Relaxed structures: ZrSnS4

Sheets with different numbers of (100) layers were taken from layered ZrSnS4, stacked as in the bulk. Indices refer to the conventional cell of the ordered crystal (Cm). On the hexagonal axes of the simpler crystal in which Zr and Sn aren't told apart, (100) is of the type {0001}. Each sheet stands free in vacuum, and its atoms and in-plane lattice relaxed.

ZrSnS4 (Cm), relaxed in HSE06+D3 (VASP):
{"group": "Cm", "cell": {"a": 25.153, "b": 3.643, "c": 6.394, "beta": 104.57}, "sites": [["S", "2a", 0.1279, 0.5, 0.2982], ["S", "2a", 0.1282, 0, 0.7992], ["S", "2a", 0.2468, 0, 0.2365], ["S", "2a", 0.2474, 0.5, 0.7395], ["S", "2a", 0.3777, 0.5, 0.2102], ["S", "2a", 0.3782, 0, 0.7072], ["S", "2a", 0.497, 0, 0.5047], ["S", "2a", 0.497, 0.5, 0.0042], ["Sn", "2a", 0.1874, 0.5, 0.0184], ["Sn", "2a", 0.4379, 0.5, 0.6074], ["Zr", "2a", 0.1877, 0, 0.5185], ["Zr", "2a", 0.437, 0, 0.1058]]}

ZrSnS4 (Cm), relaxed in rVV10 (our DFT code):
{"group": "Cm", "cell": {"a": 24.341, "b": 3.708, "c": 6.537, "beta": 105.53}, "sites": [["S", "2a", 0.0009, 0.5, 0.5041], ["S", "2a", 0.1243, 0, 0.7903], ["S", "2a", 0.1251, 0.5, 0.3], ["S", "2a", 0.2501, 0, 0.2422], ["S", "2a", 0.2507, 0.5, 0.7405], ["S", "2a", 0.3745, 0.5, 0.2039], ["S", "2a", 0.3748, 0, 0.7054], ["S", "2a", 0.4998, 0.5, 0.0119], ["Sn", "2a", 0.1867, 0.5, 0.0183], ["Sn", "2a", 0.4389, 0.5, 0.61], ["Zr", "2a", 0.1883, 0, 0.519], ["Zr", "2a", 0.436, 0, 0.1043]]}

A sheet of ZrSnS4 (Cm), 1 layer, relaxed in HSE06+D3 (VASP):
6
Lattice="3.6441 0 0 -0.0001 6.3957 0 0 0 15.9629" pbc="T T F"
S 0 0.044 6.529
S 1.822 3.253 6.538
Zr 1.822 1.078 7.986
Sn 0 4.276 7.986
S 0 2.112 9.442
S 1.822 5.299 9.434

A sheet of ZrSnS4 (Cm), 1 layer, relaxed in rVV10 (our DFT code):
6
Lattice="3.7023 0 0 -0.0001 6.5157 0 0 0 15.9629" pbc="T T F"
S 0 0.067 6.51
S 1.851 3.296 6.506
Zr 1.851 1.098 7.986
Sn 0 4.356 7.986
S 0 2.129 9.462
S 1.851 5.416 9.465

A sheet of ZrSnS4 (Cm), 1 layer, relaxed in r2SCAN+D3(BJ) (our DFT code):
6
Lattice="3.6571 0 0 -0.0001 6.4169 0 0 0 15.9629" pbc="T T F"
S 0 0.041 6.529
S 1.829 3.26 6.531
Zr 1.829 1.082 7.986
Sn 0 4.29 7.986
S 0 2.122 9.443
S 1.829 5.32 9.441

A sheet of ZrSnS4 (Cm), 2 layers, relaxed in HSE06+D3 (VASP):
12
Lattice="3.6428 0 0 0 6.3948 0 0 0 21.8255" pbc="T T F"
S 0.002 0.038 6.386
S 1.823 3.238 6.391
Sn 0.002 4.269 7.831
Zr 1.824 1.068 7.852
S 0.002 2.107 9.297
S 1.823 5.285 9.284
S 1.821 3.143 12.543
S 0 6.353 12.533
Sn 0 2.123 13.99
Zr 1.821 5.317 13.987
S 1.821 1.097 15.435
S 0 4.286 15.446

A sheet of ZrSnS4 (Cm), 2 layers, relaxed in rVV10 (our DFT code):
12
Lattice="3.704 0 0 -0.0001 6.5233 0 0 0 21.8255" pbc="T T F"
S 0.002 0.085 6.496
S 1.854 3.287 6.48
Sn 0.002 4.384 7.926
Zr 1.853 1.105 8.003
S 0.002 2.145 9.45
S 1.854 5.413 9.435
S 1.853 3.212 12.385
S 0.001 6.437 12.388
Sn 0.001 2.147 13.856
Zr 1.853 5.409 13.875
S 1.853 1.088 15.338
S 0.001 4.38 15.342

A sheet of ZrSnS4 (Cm), 2 layers, relaxed in r2SCAN+D3(BJ) (our DFT code):
12
Lattice="3.6558 0.0001 0 0 6.4164 0 0 0 21.8255" pbc="T T F"
S 0.003 0.036 6.485
S 1.831 3.238 6.48
Sn 0.003 4.283 7.92
Zr 1.831 1.067 7.959
S 0.003 2.116 9.399
S 1.831 5.3 9.388
S 1.827 3.157 12.439
S 3.655 6.382 12.432
Sn 3.655 2.135 13.898
Zr 1.827 5.337 13.883
S 1.827 1.097 15.345
S 3.655 4.305 15.347

A sheet of ZrSnS4 (Cm), 4 layers, relaxed in HSE06+D3 (VASP):
24
Lattice="3.6425 0 0 -0.0001 6.3943 0 0 0 33.5429" pbc="T T F"
S 0.002 0.043 6.126
S 1.824 3.244 6.131
Zr 1.823 1.073 7.59
Sn 0.002 4.273 7.573
S 0.002 2.111 9.038
S 1.824 5.29 9.025
S 1.825 3.131 12.272
S 0.003 6.344 12.258
Sn 0.004 2.111 13.719
Zr 1.824 5.307 13.711
S 1.825 1.085 15.16
S 0.003 4.278 15.167
S 0.002 0.038 18.382
S 1.823 3.234 18.382
Sn 1.823 1.071 19.818
Zr 0.002 4.262 19.844
S 0.002 2.084 21.273
S 1.823 5.305 21.287
S 1.823 3.141 24.512
S 0.002 6.327 24.521
Zr 0.002 2.106 25.967
Sn 1.823 5.306 25.966
S 1.823 1.074 27.424
S 0.002 4.282 27.413

A sheet of ZrSnS4 (Cm), 4 layers, relaxed in rVV10 (our DFT code):
24
Lattice="3.7076 0 0 0 6.5347 0 0 0 33.5429" pbc="T T F"
S 0.004 0.074 6.53
S 1.858 3.288 6.515
Zr 1.858 1.1 8.024
Sn 0.004 4.378 7.969
S 0.004 2.14 9.477
S 1.858 5.42 9.467
S 1.856 3.202 12.388
S 0.003 6.462 12.371
Zr 1.856 5.418 13.827
Sn 0.003 2.159 13.88
S 1.856 1.071 15.337
S 0.003 4.402 15.314
S 0.002 0.015 18.208
S 1.856 3.336 18.232
Sn 1.856 1.106 19.665
Zr 0.002 4.355 19.725
S 0.002 2.149 21.163
S 1.856 5.407 21.169
S 1.855 3.18 24.076
S 0.001 6.488 24.072
Sn 1.855 5.417 25.537
Zr 0.001 2.152 25.565
S 1.855 1.119 27.025
S 0.001 4.357 27.021

A sheet of ZrSnS4 (Cm), 4 layers, relaxed in r2SCAN+D3(BJ) (our DFT code):
24
Lattice="3.6557 0 0 -0.0001 6.416 0 0 0 33.5429" pbc="T T F"
S 0.003 0.048 6.412
S 1.831 3.249 6.407
Sn 0.003 4.294 7.846
Zr 1.831 1.078 7.886
S 0.003 2.128 9.326
S 1.831 5.31 9.314
S 0.003 6.36 12.347
S 1.831 3.138 12.359
Sn 0.003 2.11 13.809
Zr 1.831 5.319 13.805
S 1.831 1.078 15.26
S 0.003 4.285 15.259
S 0.002 0.037 18.28
S 1.83 3.251 18.292
Sn 1.83 1.082 19.721
Zr 0.001 4.281 19.759
S 0.002 2.099 21.187
S 1.83 5.334 21.198
S 1.83 3.155 24.223
S 0.002 6.345 24.231
Zr 0.001 2.109 25.674
Sn 1.83 5.323 25.689
S 1.83 1.077 27.138
S 0.002 4.285 27.136
